YHfZn4 (P4/mmm)

This crystal was built from YHfCu4 (P4/mmm) by replacing Cu by Zn.

Method
The geometry is from r2SCAN (our DFT code, 500 eV cutoff) under symmetry constraints. Values from PBEsol (our DFT code) follow a separate relaxation.

Computing times, on virtual CPUs of a shared AMD EPYC server
Method | k-points | One run
r2SCAN (our DFT code) | 12×12×5 | 60 s on 1 CPU
PBEsol (our DFT code) | 12×12×5 | 31 s on 1 CPU
mBEEF (VASP) | 12×12×5 | not given
r2SCAN+SOC (our DFT code) | 12×12×5 | 2.2 min on 16 CPUs
HSE06 (our DFT code) | 10×10×4 | 53 s on 6 CPUs
One run is the wall time to compute the 6-atom cell from scratch, at fixed geometry with those k-points, plus any analysis of its bands, orbitals and charges, which differs between methods.

The cell's proportions changed by 40% as it relaxed. The plasma energy is the unscreened one, from the bands' slopes on the Fermi surface, which was sampled on a fine grid of its own, and not on the k-mesh. It is not the plasmon's energy, which is shifted by transitions between bands. Among metals that have been measured, Drude fits to optical data mostly come within 10% of such values for simple and noble metals. They are up to about 40% lower for transition metals and their compounds, and lower still for strongly correlated ones. The mean over directions is a root mean square. Spin-orbit coupling can matter with Hf: in tests on metals with 5d elements, it lowered the plasma energy by 5% typically and 17% at most. The product ρλ of resistivity and mean free path follows from the Fermi surface alone, which was sampled on a fine grid of its own, and not on the k-mesh. It assumes one mean free path λ for all electrons, and gives neither ρ nor λ by itself. The smaller it is, the less resistivity a thin film's or wire's surfaces add. As a guide to real films it is rough: among metals that have been measured, fits to resistivity against thickness match it for some, and are larger for most, at times tenfold. The mean over directions is a harmonic one. Spin-orbit coupling can matter with Hf: in tests on W and Pt, it raised ρλ by 10 to 25%.

Structure
Tetragonal, P4/mmm (No. 123), with a = 3.091 Å, c = 11.091 Å
Zn 2g (0, 0, 0.3287), 2h (1/2, 1/2, 0.1949)
Y 1a (0, 0, 0)
Hf 1d (1/2, 1/2, 1/2)

Stability
At 0 K, PBEsol in the program VASP finds no imaginary vibration at the zone centre.

Properties
Formation energy (eV/atom): r2SCAN gives −0.182, PBEsol gives −0.176
Volume per atom (Å³): r2SCAN gives 17.66, PBEsol gives 17.25
Drude plasma energy (mean over directions), in eV: r2SCAN gives 5.14, PBEsol gives 5.12
Resistivity times mean free path, ρλ (mean over directions), in 10⁻¹⁶ Ω m²: r2SCAN gives 11.3, PBEsol gives 10.9

It has no band gap in r2SCAN, and the states at the Fermi level are mainly Hf d and Y d. It has none in HSE06 either.